Relaxed structures from a DFT study of Si on O's site in SnO2 (P42/mnm)

They can include metastable forms and reference structures, such as a clean host or a free molecule. Learned potentials proposed many of the starting structures, and made any amorphous part.

A periodic cell (O47SiSn24, charge +3, net moment 1 μB), relaxed in HSE06:
72
Lattice="9.5187 0 0 0 9.5187 0 0 0 9.6027" pbc="T T T"
Sn 9.436 4.79 0.035
O 3.284 8.048 0.029
Sn 9.507 9.414 0.033
O 6.252 1.352 0.114
Sn 4.771 4.846 0.086
O 6.243 6.221 0.051
Sn 4.804 9.403 0.062
O 3.369 3.391 0.157
O 8.707 0.998 1.55
O 3.781 0.905 1.588
Sn 7.172 2.405 1.638
O 0.875 3.772 1.555
O 5.725 3.85 1.637
O 8.587 5.681 1.634
Sn 2.37 7.093 1.623
Sn 7.157 7.161 1.641
O 0.975 8.621 1.6
Sn 2.442 2.448 1.715
O 3.855 5.701 1.674
O 5.674 8.57 1.663
Sn 0.018 0.042 3.187
Sn 4.706 0.022 3.217
O 6.2 1.435 3.184
Sn 0.016 4.728 3.203
Sn 4.823 4.753 3.244
O 1.47 6.178 3.22
O 6.212 6.221 3.209
O 3.316 8.054 3.195
O 8.069 8.099 3.21
O 1.463 1.53 3.274
O 3.334 3.345 3.277
O 8.097 3.25 3.263
O 8.532 5.712 4.733
O 0.997 8.567 4.718
O 8.564 0.834 4.849
Sn 7.096 2.291 4.779
O 3.835 5.633 4.838
Sn 2.468 7.131 4.776
Sn 7.063 7.149 4.777
O 5.672 8.623 4.801
O 3.805 0.94 4.87
Sn 2.422 2.461 4.863
O 5.707 3.795 4.878
O 0.918 3.908 4.896
O 1.121 1.554 6.34
Sn 9.487 5.075 6.323
Sn 0.017 9.218 6.287
O 6.26 1.436 6.439
O 8.245 3.188 6.448
Sn 4.714 4.746 6.434
O 6.203 6.173 6.396
O 1.46 6.345 6.418
O 8.045 7.951 6.421
O 3.298 8.083 6.421
Sn 4.787 9.47 6.408
O 3.263 3.231 6.551
Si 9.511 2.407 7.154
O 0.713 3.692 7.865
O 8.729 1.193 7.961
O 5.622 3.877 8.05
O 3.842 5.69 8.038
O 8.582 5.687 8.004
Sn 2.434 7.148 8.035
Sn 7.063 7.076 8.016
O 5.704 8.548 8.014
O 0.947 8.665 7.995
O 4.086 0.917 8.053
Sn 6.834 2.346 8.124
Sn 2.611 2.236 8.284
O 8 3.304 9.556
O 1.435 6.178 9.575
O 8.037 8.072 9.576

A periodic cell (O47SiSn24), relaxed in HSE06:
72
Lattice="9.5187 0 0 0 9.5187 0 0 0 9.6027" pbc="T T T"
Sn 4.77 0.029 0
O 8.641 2.946 0
Sn 4.797 4.716 0
Sn 0.07 4.951 0.002
O 6.134 6.25 0
O 1.432 6.412 0.002
O 8.034 7.905 0.001
O 3.343 8.063 0
Sn 0 9.152 0.011
O 3.836 0.907 1.593
Sn 2.361 2.422 1.63
O 5.818 3.865 1.594
O 1.043 4.151 1.622
O 3.854 5.636 1.603
O 8.482 5.627 1.577
Sn 2.455 7.13 1.634
Sn 7.062 7.109 1.631
O 5.715 8.648 1.599
O 8.431 0.781 1.74
Sn 7.14 2.295 1.674
O 0.953 8.521 1.695
Sn 4.752 0.018 3.211
O 6.135 1.524 3.248
O 3.338 3.268 3.202
O 8.12 3.269 3.191
Sn 4.775 4.73 3.208
Sn 9.518 4.813 3.209
O 6.159 6.232 3.225
O 1.463 6.265 3.223
O 3.369 8.033 3.217
O 8.078 7.979 3.2
Sn 9.515 9.507 3.232
O 1.419 1.471 3.272
O 3.808 0.898 4.8
O 8.524 0.861 4.804
Sn 2.357 2.376 4.798
Sn 7.171 2.39 4.801
O 0.942 3.894 4.802
O 5.733 3.862 4.801
O 3.824 5.635 4.8
O 8.553 5.66 4.803
Sn 2.397 7.138 4.802
Sn 7.13 7.153 4.803
O 0.929 8.589 4.804
O 5.71 8.632 4.8
O 1.426 1.468 6.324
Sn 4.755 0.015 6.389
O 6.138 1.521 6.353
O 3.34 3.269 6.396
O 8.116 3.276 6.408
Sn 4.773 4.736 6.393
Sn 0.001 4.81 6.397
O 6.16 6.234 6.379
O 1.462 6.264 6.381
O 3.368 8.032 6.386
O 8.075 7.986 6.408
Sn 0 9.509 6.379
O 8.451 0.811 7.867
Sn 7.136 2.301 7.926
O 0.949 8.521 7.918
O 3.841 0.906 8.005
Sn 2.373 2.417 7.965
O 5.816 3.868 8.005
O 1.042 4.146 7.986
O 3.853 5.638 8
O 8.483 5.625 8.027
Sn 2.453 7.132 7.971
Sn 7.064 7.108 7.974
O 5.717 8.647 8.005
O 6.256 1.541 9.601
Si 0.561 1.939 9.585
O 3.436 3.267 9.6

A periodic cell (O47SiSn24, charge +2), relaxed in HSE06:
72
Lattice="9.5187 0 0 0 9.5187 0 0 0 9.6027" pbc="T T T"
O 4.007 0.782 1.549
Sn 3.305 2.592 1.494
Sn 7.203 7.175 1.531
O 8.984 1.281 1.588
Sn 7.072 2.422 1.565
O 5.357 3.624 1.552
O 3.853 5.657 1.558
O 8.629 5.752 1.573
Sn 2.377 7.124 1.569
O 5.696 8.491 1.56
O 0.932 8.637 1.589
O 0.635 3.756 1.663
Si 0.919 2.152 1.819
O 6.274 1.382 3.125
O 6.291 6.178 3.135
O 7.935 3.384 3.161
Sn 4.788 4.864 3.23
Sn 9.411 4.862 3.247
O 1.452 6.193 3.162
O 3.305 8.02 3.168
O 8.003 8.068 3.172
Sn 4.817 9.409 3.189
Sn 9.5 9.357 3.244
O 1.224 1.523 3.32
O 3.338 3.407 3.312
O 3.822 0.924 4.704
O 8.53 0.864 4.73
Sn 2.388 2.421 4.833
Sn 7.113 2.357 4.769
O 0.877 3.841 4.754
O 5.668 3.822 4.769
O 3.881 5.719 4.812
O 8.582 5.728 4.835
Sn 2.387 7.105 4.785
Sn 7.083 7.109 4.804
O 0.913 8.527 4.785
O 5.656 8.56 4.799
O 1.425 1.413 6.309
O 8.031 8.075 6.334
Sn 9.471 9.512 6.327
Sn 4.702 0.018 6.362
O 6.167 1.46 6.363
O 3.248 3.271 6.45
O 8.051 3.277 6.355
Sn 0 4.719 6.39
Sn 4.755 4.702 6.384
O 1.504 6.121 6.365
O 6.23 6.175 6.391
O 3.268 8.08 6.36
O 0.887 8.47 7.843
O 8.578 0.923 7.916
O 8.613 5.725 7.948
O 3.904 5.759 7.929
Sn 2.38 7.096 7.945
Sn 7.184 7.173 7.943
O 5.691 8.556 7.92
O 3.84 0.88 8.027
Sn 2.23 2.23 8.025
Sn 7.128 2.362 7.959
O 0.822 3.775 8.038
O 5.723 3.852 7.977
O 3.361 3.421 9.33
Sn 0.199 0.015 9.412
Sn 9.44 4.823 9.549
Sn 4.805 4.883 9.491
Sn 4.841 9.388 9.528
O 6.288 1.384 9.596
O 7.964 3.37 9.598
O 1.471 6.161 9.589
O 6.311 6.212 9.567
O 3.27 8.04 9.563
O 8.117 8.162 9.565

A periodic cell (O47SiSn24, charge +6), relaxed in DD-RSH-CAM:
72
Lattice="9.5187 0 0 0 9.5187 0 0 0 9.6027" pbc="T T T"
O 3.276 8.024 0.015
Sn 9.401 9.281 0.043
O 6.195 1.386 0.068
Sn 9.474 4.776 0.058
Sn 4.769 4.883 0.117
Sn 4.741 9.433 0.056
O 3.292 3.378 0.221
O 8.695 0.963 1.501
O 3.724 0.931 1.575
Sn 7.142 2.382 1.617
O 0.881 3.747 1.583
O 5.694 3.843 1.625
O 8.571 5.661 1.618
Sn 2.367 7.096 1.624
Sn 7.098 7.128 1.642
O 0.958 8.627 1.575
O 5.633 8.579 1.636
O 3.845 5.688 1.683
Sn 2.479 2.507 1.818
Sn 4.687 0.007 3.209
Sn 9.514 0.024 3.171
O 6.177 1.427 3.167
O 1.435 1.513 3.246
O 8.08 3.22 3.239
Sn 9.497 4.737 3.191
Sn 4.842 4.759 3.25
O 1.455 6.174 3.209
O 6.214 6.238 3.215
O 3.273 8.077 3.186
O 8.046 8.112 3.171
O 3.343 3.36 3.348
O 8.506 5.731 4.708
O 0.969 8.565 4.711
Sn 7.088 2.259 4.751
Sn 2.333 2.403 4.827
O 3.908 5.729 4.793
Sn 2.445 7.129 4.762
Sn 7.082 7.211 4.755
O 5.656 8.646 4.813
O 3.777 0.942 4.875
O 8.591 0.852 4.853
O 5.792 3.845 4.884
O 0.86 3.883 4.883
O 3.285 3.432 6.271
Sn 9.454 5.074 6.268
Sn 0.044 9.232 6.294
O 1.214 1.527 6.426
Sn 4.79 4.873 6.36
O 6.266 6.205 6.413
O 1.47 6.292 6.41
O 8.051 7.982 6.427
O 3.271 8.059 6.426
Sn 4.732 9.474 6.405
O 6.265 1.476 6.451
O 8.424 3.172 6.655
Si 0.139 2.335 7.333
O 3.819 0.925 8.046
Sn 3.135 2.74 8.035
O 5.334 3.671 8.042
O 3.798 5.599 8.028
O 8.646 5.62 7.996
Sn 2.414 7.128 8.031
Sn 7.068 7.115 8.003
O 0.902 8.634 8.035
O 5.652 8.607 8.007
O 8.818 1.13 8.059
Sn 6.885 2.378 8.114
O 1.046 3.359 8.194
O 7.983 3.317 9.547
O 1.448 6.165 9.585
O 6.245 6.195 9.598
O 7.957 8.005 9.582

A periodic cell (O47SiSn24, charge +5, net moment 1 μB), relaxed in DD-RSH-CAM:
72
Lattice="9.5187 0 0 0 9.5187 0 0 0 9.6027" pbc="T T T"
O 6.247 6.211 0.022
O 3.275 8.033 0.029
O 6.202 1.383 0.087
O 3.309 3.372 0.144
Sn 9.441 4.8 0.062
Sn 4.775 4.857 0.083
Sn 9.459 9.338 0.056
Sn 4.76 9.424 0.063
O 8.684 0.958 1.535
O 3.766 0.918 1.588
Sn 7.149 2.386 1.632
O 0.877 3.78 1.572
O 5.7 3.84 1.623
O 8.571 5.678 1.639
Sn 2.373 7.085 1.629
Sn 7.116 7.146 1.646
O 0.958 8.609 1.605
O 5.654 8.578 1.646
Sn 2.445 2.461 1.74
O 3.851 5.682 1.662
Sn 0.006 0.024 3.19
Sn 4.701 0.012 3.213
O 6.201 1.425 3.188
Sn 9.515 4.734 3.203
Sn 4.83 4.754 3.235
O 1.467 6.173 3.22
O 6.213 6.231 3.214
O 3.296 8.061 3.192
O 8.053 8.107 3.199
O 1.443 1.513 3.254
O 8.089 3.232 3.251
O 3.333 3.348 3.276
O 8.528 5.72 4.729
O 0.983 8.565 4.728
Sn 7.096 2.282 4.772
Sn 2.387 2.434 4.802
O 3.881 5.676 4.809
Sn 2.462 7.125 4.769
Sn 7.08 7.181 4.766
O 5.664 8.633 4.808
O 3.79 0.938 4.871
O 8.611 0.863 4.875
O 5.759 3.829 4.871
O 0.893 3.885 4.895
Sn 9.482 5.068 6.297
Sn 0.032 9.219 6.305
O 6.257 1.465 6.449
O 3.302 3.338 6.377
Sn 4.776 4.824 6.392
O 6.241 6.208 6.405
O 1.476 6.312 6.418
O 8.046 7.97 6.429
O 3.286 8.066 6.421
Sn 4.762 9.469 6.405
O 1.221 1.565 6.466
O 8.34 3.173 6.554
Si 0.046 2.364 7.259
O 3.899 0.889 8.039
O 8.768 1.155 8.008
O 0.872 3.522 8.045
O 5.505 3.803 8.036
O 8.615 5.641 7.996
O 3.826 5.652 8.025
Sn 2.432 7.137 8.035
Sn 7.067 7.102 8.014
O 0.913 8.648 8.027
O 5.675 8.59 8.016
Sn 6.857 2.376 8.124
Sn 2.813 2.516 8.073
O 7.995 3.304 9.561
O 1.437 6.178 9.581
O 8.002 8.032 9.583

A periodic cell (O47SiSn24, charge +4), relaxed in DD-RSH-CAM:
72
Lattice="9.5187 0 0 0 9.5187 0 0 0 9.6027" pbc="T T T"
Sn 9.431 4.804 0.042
O 6.249 6.223 0.045
O 3.277 8.043 0.027
Sn 9.488 9.382 0.031
O 6.232 1.377 0.107
Sn 4.78 4.851 0.086
Sn 4.797 9.407 0.063
O 3.384 3.382 0.16
O 8.701 0.973 1.53
O 3.788 0.908 1.594
Sn 7.163 2.401 1.636
O 0.887 3.796 1.559
O 5.725 3.856 1.644
O 8.582 5.677 1.637
Sn 2.378 7.091 1.622
Sn 7.144 7.156 1.645
O 0.971 8.623 1.59
Sn 2.459 2.464 1.727
O 3.858 5.696 1.673
O 5.671 8.574 1.658
Sn 0.019 0.033 3.178
Sn 4.709 0.017 3.218
O 6.207 1.435 3.185
Sn 0.013 4.735 3.204
Sn 4.825 4.757 3.247
O 1.469 6.188 3.216
O 6.218 6.227 3.213
O 3.305 8.057 3.195
O 8.071 8.092 3.204
O 1.462 1.525 3.261
O 8.1 3.24 3.256
O 3.338 3.343 3.289
O 8.542 5.71 4.743
O 0.987 8.569 4.718
O 8.569 0.831 4.83
Sn 7.098 2.291 4.777
O 3.847 5.639 4.836
Sn 2.466 7.131 4.775
Sn 7.072 7.154 4.777
O 5.67 8.626 4.805
O 3.803 0.933 4.869
Sn 2.413 2.447 4.853
O 5.719 3.806 4.88
O 0.92 3.906 4.883
Sn 9.502 5.061 6.323
Sn 0.01 9.23 6.278
O 6.259 1.448 6.442
O 1.115 1.554 6.365
Sn 4.724 4.759 6.432
O 6.209 6.187 6.398
O 1.472 6.337 6.417
O 8.037 7.969 6.418
O 3.291 8.081 6.421
Sn 4.786 9.467 6.41
O 3.256 3.23 6.538
O 8.266 3.16 6.463
Si 9.515 2.395 7.189
O 0.723 3.674 7.882
O 8.733 1.189 7.977
O 5.608 3.872 8.045
O 3.84 5.682 8.037
O 8.588 5.681 7.998
Sn 2.436 7.145 8.031
Sn 7.066 7.081 8.011
O 5.705 8.559 8.017
O 0.911 8.663 7.999
O 4.035 0.882 8.051
Sn 6.838 2.36 8.123
Sn 2.647 2.28 8.265
O 8.001 3.304 9.561
O 1.432 6.188 9.573
O 8.029 8.055 9.578

A periodic cell (O47SiSn24, charge +3, net moment 1 μB), relaxed in DD-RSH-CAM:
72
Lattice="9.5187 0 0 0 9.5187 0 0 0 9.6027" pbc="T T T"
Sn 9.435 4.797 0.038
O 6.242 6.218 0.05
O 3.286 8.045 0.028
Sn 9.49 9.389 0.041
O 6.241 1.368 0.112
Sn 4.777 4.845 0.087
Sn 4.805 9.406 0.065
O 3.394 3.383 0.172
O 3.789 0.906 1.593
O 8.687 0.975 1.552
Sn 7.165 2.402 1.641
O 0.888 3.788 1.556
O 5.728 3.859 1.645
O 8.584 5.678 1.637
Sn 2.376 7.092 1.624
Sn 7.147 7.153 1.643
O 0.968 8.608 1.602
Sn 2.454 2.457 1.727
O 3.86 5.702 1.673
O 5.672 8.57 1.663
Sn 0.016 0.034 3.182
Sn 4.706 0.024 3.219
O 6.197 1.44 3.189
Sn 0.019 4.732 3.203
Sn 4.821 4.753 3.246
O 1.475 6.184 3.219
O 6.213 6.221 3.215
O 3.313 8.056 3.197
O 8.066 8.085 3.207
O 1.465 1.523 3.266
O 3.339 3.345 3.284
O 8.095 3.252 3.26
O 8.541 5.714 4.738
O 0.988 8.563 4.72
O 8.553 0.823 4.832
Sn 7.096 2.294 4.777
O 3.848 5.644 4.839
Sn 2.465 7.132 4.776
Sn 7.072 7.152 4.779
O 5.67 8.621 4.801
O 3.804 0.933 4.875
Sn 2.414 2.452 4.85
O 5.712 3.807 4.88
O 0.924 3.915 4.884
O 1.093 1.567 6.319
Sn 9.5 5.068 6.322
Sn 0.006 9.229 6.28
O 6.262 1.447 6.439
O 8.259 3.172 6.444
Sn 4.717 4.752 6.435
O 6.202 6.179 6.397
O 1.474 6.338 6.417
O 8.035 7.959 6.421
O 3.301 8.079 6.421
Sn 4.794 9.468 6.41
O 3.264 3.228 6.536
Si 9.514 2.407 7.165
O 0.694 3.7 7.855
O 8.733 1.209 7.965
O 5.609 3.869 8.047
O 3.84 5.684 8.04
O 8.586 5.689 8
Sn 2.433 7.15 8.032
Sn 7.064 7.074 8.015
O 5.705 8.546 8.017
O 0.919 8.656 7.992
O 4.087 0.901 8.051
Sn 6.841 2.354 8.126
Sn 2.647 2.257 8.279
O 7.995 3.312 9.565
O 1.437 6.185 9.573
O 8.026 8.055 9.58

A periodic cell (O47SiSn24, charge +2), relaxed in DD-RSH-CAM:
72
Lattice="9.5187 0 0 0 9.5187 0 0 0 9.6027" pbc="T T T"
O 4.041 0.796 1.547
Sn 3.3 2.587 1.499
Sn 7.191 7.165 1.533
O 8.995 1.29 1.601
Sn 7.065 2.43 1.566
O 5.363 3.633 1.553
O 3.848 5.652 1.559
O 8.614 5.741 1.57
Sn 2.377 7.123 1.569
O 5.707 8.502 1.558
O 0.924 8.63 1.596
O 0.607 3.752 1.675
Si 0.904 2.164 1.844
O 6.277 1.389 3.129
O 6.275 6.191 3.14
O 7.937 3.377 3.166
Sn 4.784 4.855 3.228
Sn 9.408 4.866 3.249
O 1.447 6.202 3.162
O 3.308 8.019 3.166
O 8.008 8.055 3.168
Sn 4.822 9.414 3.188
Sn 9.497 9.358 3.248
O 1.208 1.536 3.332
O 3.355 3.383 3.321
O 3.821 0.914 4.705
O 8.527 0.855 4.735
Sn 2.387 2.419 4.835
Sn 7.112 2.36 4.771
O 5.675 3.836 4.772
O 0.881 3.853 4.753
O 3.872 5.707 4.807
O 8.573 5.721 4.834
Sn 2.388 7.105 4.785
Sn 7.088 7.114 4.805
O 0.917 8.533 4.785
O 5.662 8.565 4.795
O 1.424 1.421 6.306
O 8.037 8.065 6.335
Sn 9.474 9.513 6.328
Sn 4.709 0.017 6.36
O 6.171 1.462 6.36
O 3.255 3.272 6.442
O 8.055 3.275 6.356
Sn 0.002 4.723 6.388
Sn 4.759 4.709 6.382
O 1.494 6.138 6.363
O 6.22 6.19 6.387
O 3.281 8.067 6.357
O 0.897 8.48 7.843
O 8.573 0.912 7.913
O 3.888 5.74 7.931
O 8.603 5.715 7.947
Sn 2.381 7.096 7.941
Sn 7.181 7.167 7.938
O 5.698 8.56 7.922
O 3.845 0.87 8.018
Sn 2.251 2.248 8.001
Sn 7.127 2.363 7.955
O 0.834 3.794 8.034
O 5.725 3.86 7.97
O 3.385 3.398 9.332
Sn 0.18 9.517 9.414
Sn 9.437 4.821 9.546
Sn 4.802 4.874 9.491
Sn 4.844 9.393 9.526
O 6.293 1.391 9.591
O 7.968 3.363 9.595
O 1.46 6.172 9.591
O 6.296 6.219 9.564
O 3.28 8.03 9.564
O 8.117 8.142 9.563

A periodic cell (O47SiSn24), relaxed in DD-RSH-CAM:
72
Lattice="9.5187 0 0 0 9.5187 0 0 0 9.6027" pbc="T T T"
Sn 4.775 0.023 0
O 8.664 2.94 0
Sn 4.794 4.723 -0.001
Sn 0.074 4.949 0.002
O 6.152 6.233 0
O 1.458 6.387 0.002
O 8.016 7.921 0.002
O 3.334 8.071 0.001
Sn 9.51 9.164 0.009
O 3.856 0.916 1.591
Sn 2.375 2.428 1.646
O 5.798 3.853 1.593
O 1.022 4.138 1.628
O 3.865 5.648 1.608
O 8.502 5.651 1.578
Sn 2.45 7.131 1.634
Sn 7.066 7.107 1.632
O 5.703 8.632 1.601
Sn 7.134 2.295 1.681
O 0.933 8.506 1.689
O 8.437 0.797 1.76
Sn 4.751 0.017 3.213
O 3.331 3.279 3.21
O 8.097 3.286 3.194
Sn 4.775 4.733 3.208
Sn 9.517 4.811 3.211
O 6.173 6.22 3.224
O 1.472 6.259 3.226
O 3.352 8.045 3.215
O 8.062 7.988 3.203
Sn 9.514 9.503 3.233
O 1.434 1.454 3.277
O 6.147 1.507 3.253
O 3.818 0.903 4.8
O 8.543 0.875 4.803
Sn 2.354 2.373 4.798
Sn 7.17 2.389 4.801
O 0.931 3.888 4.802
O 5.72 3.855 4.801
O 3.84 5.648 4.801
O 8.564 5.672 4.803
Sn 2.398 7.136 4.802
Sn 7.128 7.153 4.803
O 0.92 8.578 4.803
O 5.691 8.617 4.801
O 1.439 1.452 6.319
O 6.149 1.506 6.348
Sn 4.753 0.015 6.388
O 3.333 3.28 6.387
O 8.094 3.292 6.405
Sn 4.774 4.736 6.394
Sn 0.001 4.809 6.394
O 6.174 6.221 6.38
O 1.472 6.259 6.38
O 3.352 8.045 6.389
O 8.06 7.992 6.404
Sn 9.517 9.504 6.374
O 8.451 0.817 7.843
Sn 7.132 2.3 7.919
O 0.93 8.508 7.922
O 3.859 0.916 8.008
Sn 2.385 2.425 7.95
O 5.798 3.855 8.008
O 1.021 4.135 7.981
O 3.864 5.65 7.995
O 8.503 5.65 8.026
Sn 2.448 7.133 7.971
Sn 7.067 7.106 7.973
O 5.703 8.631 8.003
O 6.278 1.531 9.601
Si 0.571 1.946 9.592
O 3.42 3.284 9.6

A periodic cell (O47SiSn24, charge +6), relaxed in r2SCAN:
72
Lattice="9.5187 0 0 0 9.5187 0 0 0 9.6027" pbc="T T T"
O 3.289 8.01 0.02
Sn 9.434 9.31 0.04
O 6.193 1.369 0.076
Sn 9.467 4.782 0.055
Sn 4.771 4.885 0.119
Sn 4.738 9.427 0.054
O 3.282 3.398 0.232
O 8.723 1.006 1.494
O 3.703 0.92 1.559
Sn 7.152 2.383 1.613
O 0.857 3.723 1.571
O 5.705 3.833 1.618
O 8.562 5.67 1.621
Sn 2.364 7.089 1.625
Sn 7.1 7.135 1.64
O 0.987 8.645 1.581
O 5.638 8.575 1.642
O 3.841 5.688 1.694
Sn 2.451 2.488 1.806
Sn 4.681 0.015 3.208
Sn 9.51 0.034 3.173
O 6.175 1.423 3.161
O 8.094 3.214 3.243
Sn 4.844 4.742 3.249
Sn 9.493 4.726 3.191
O 1.445 6.158 3.21
O 6.209 6.232 3.214
O 3.276 8.078 3.182
O 8.052 8.129 3.169
O 1.415 1.506 3.255
O 3.343 3.357 3.336
O 8.489 5.731 4.695
O 0.988 8.562 4.697
Sn 7.093 2.255 4.758
Sn 2.335 2.407 4.823
O 3.914 5.731 4.79
Sn 2.445 7.116 4.758
Sn 7.08 7.219 4.755
O 5.662 8.653 4.81
O 3.772 0.949 4.876
O 8.598 0.861 4.873
O 5.806 3.837 4.893
O 0.854 3.867 4.893
O 3.273 3.458 6.261
Sn 9.433 5.077 6.268
Sn 0.071 9.225 6.297
O 1.242 1.524 6.447
Sn 4.798 4.875 6.366
O 6.282 6.199 6.412
O 1.466 6.285 6.413
O 8.063 7.987 6.43
O 3.272 8.058 6.42
Sn 4.727 9.476 6.405
O 6.251 1.45 6.451
O 8.403 3.177 6.645
Si 0.136 2.341 7.334
Sn 3.121 2.743 8.034
O 5.325 3.658 8.041
O 3.784 5.588 8.031
O 8.628 5.639 8.002
Sn 2.419 7.127 8.03
Sn 7.083 7.125 8.008
O 0.949 8.649 8.039
O 5.658 8.605 8.006
O 3.769 0.896 8.051
O 8.802 1.123 8.057
Sn 6.88 2.363 8.111
O 1.039 3.379 8.205
O 7.984 3.327 9.532
O 1.442 6.162 9.583
O 6.257 6.189 9.596
O 7.972 8.03 9.586
